Crystal record: Ba2MnAl2O6 (R-3m)

This crystal was derived from Ba2MnB2O6 (R-3m) by replacing B by Al.

The geometry is from PBEsol (VASP, 520 eV cutoff) under symmetry constraints. Single-point runs followed with the hybrid HSE06 (VASP). Values from the machine-learned potential SevenNet-l3i5 and r2SCAN+rVV10 (VASP) follow a separate relaxation.

Computing times, on virtual CPUs of a shared Intel Xeon server
Method | k-points | One run
PBEsol (VASP) | 7×7×7 | not given
OFR2 (VASP) | 7×7×7 | not given
r2SCAN+rVV10 (VASP) | 7×7×7 | not given
HSE06 (VASP) | 4×4×4 | not given
SevenNet-l3i5 | n/a | under 1 s on 1 CPU
PBEsol+DMFT (w2dynamics) | 8×8×8 | 11 min on 8 CPUs
One run is the wall time to compute the 11-atom cell from scratch, at fixed geometry with those k-points, plus any analysis of its bands, orbitals and charges, which differs between methods. DMFT's k-points and times are for primitive cells, which can have fewer atoms, and one run covers its bands and all the iterations of its loop.

A machine-learned potential finds that this structure, once disturbed, distorts and gains at least 5 meV per atom. The formation energy's elemental references include antiferromagnetic fcc Mn. The spins were started parallel, and another order may lie lower.

data_Ba2MnAl2O6
_symmetry_space_group_name_H-M 'R-3m'
_symmetry_Int_Tables_number 166
_cell_length_a 5.787
_cell_length_b 5.787
_cell_length_c 16.807
_cell_angle_alpha 90
_cell_angle_beta 90
_cell_angle_gamma 120
loop_
_atom_site_label
_atom_site_fract_x
_atom_site_fract_y
_atom_site_fract_z
Al1 0 0 0.4166
O1 0.163 0.3259 0.082
Mn1 0 0 0
Ba1 0 0 0.211

Mn has 6 O at 2.14 Å; Al has 3 O at 1.71 Å.

At 0 K, SevenNet-l3i5 finds it unstable, with imaginary vibration at the zone centre (down to 102i cm⁻¹).

Band gap (eV): PBEsol gives 0.00, HSE06 gives 1.51, r2SCAN+rVV10 gives 0.58
Formation energy (eV/atom): PBEsol gives −2.428, r2SCAN+rVV10 gives −2.770
Spin moment per atom (μB): PBEsol gives 0.45, HSE06 gives 0.45, r2SCAN+rVV10 gives 0.45
Volume per atom (Å³): PBEsol gives 14.77, SevenNet-l3i5 gives 16.01, r2SCAN+rVV10 gives 15.00

It has no band gap in PBEsol. Dynamical mean-field theory (PBEsol+DMFT in w2dynamics; U = 6.8 eV and J = 0.76 eV on Mn d; a static U of 8 eV on O p) describes the paramagnet at 600 K. Such results depend on U and J, and a gap is typically 0.6 eV off. The paramagnet is an insulator, whose states are 63% Mn d just below the gap and 5% just above. It has a gap of about 2.0 eV and unscreened d moments of up to 4.8 μB.